Computed properties of Ag2YGaSe4 (I-4)

Ag2YGaSe4 was derived from Ag2InGaSe4 (I-4) by replacing In by Y.

Structure relaxed by HSE06 in our DFT code. Also run on that structure: SCAN (GPAW). Relaxed separately: r2SCAN (our DFT code) and the machine-learned potential PET-MAD-S 1.6.

Computing times, on virtual CPUs of a shared AMD EPYC server
Method | k-points | One run
HSE06 (our DFT code) | 3×3×3 | 82 s on 1 CPU
r2SCAN (our DFT code) | 5×5×5 | 70 s on 1 CPU
SCAN (GPAW) | 5×5×5 | not given
PBE0 (our DFT code) | 3×3×3 | 76 s on 1 CPU
PET-MAD-S 1.6 | n/a | under 1 s on 1 CPU
One run is the wall time to compute the 8-atom cell from scratch, at fixed geometry with those k-points, plus any analysis of its bands, orbitals and charges, which differs between methods. Semilocal runs correct the energies, forces and stresses of HSE06 (our DFT code) and PBE0 (our DFT code) for a coarse k-mesh, and a single run's time leaves them out.

The HSE06 k-mesh is coarse, which can put its gap about 0.05 eV off.

The crystal is tetragonal, I-4 (No. 82), with a = 6.069 Å, c = 12.117 Å. Its sites are Ga 2c (0, 1/2, 1/4); Se 8g (0.235, 0.274, 0.3651); Ag 2a (0, 0, 0), 2d (1/2, 0, 1/4); Y 2b (0, 0, 1/2). Y has 4 Se at 2.74 Å; Ga has 4 Se at 2.42 Å; Ag has 4 Se at 2.67 to 2.70 Å.

Property | Method and value
Band gap (eV) | HSE06 gives 2.22, r2SCAN gives 1.65, SCAN gives 1.54
Formation energy (eV/atom) | HSE06 gives −0.907, r2SCAN gives −0.877, PET-MAD-S 1.6 gives −0.868
Volume per atom (Å³) | HSE06 gives 27.89, r2SCAN gives 27.60, PET-MAD-S 1.6 gives 27.55
Bulk modulus (GPa) | PET-MAD-S 1.6 gives 50
Harmonic-mean electron mass (m_e) | r2SCAN gives 0.244
Harmonic-mean hole mass (m_e) | r2SCAN gives 1.85
Shear modulus (GPa) | PET-MAD-S 1.6 gives 9
Debye temperature from elasticity (K) | PET-MAD-S 1.6 gives 145

In HSE06 the gap is indirect. PBE0 typically makes a semiconductor's gap 0.5 eV too wide. The hybrid PBE0 in our DFT code disagrees on the band gap, giving 2.88 eV.

At 0 K, HSE06 finds no imaginary vibration at the zone centre, though PBEsol in our DFT code finds a vibration that is very soft or unstable.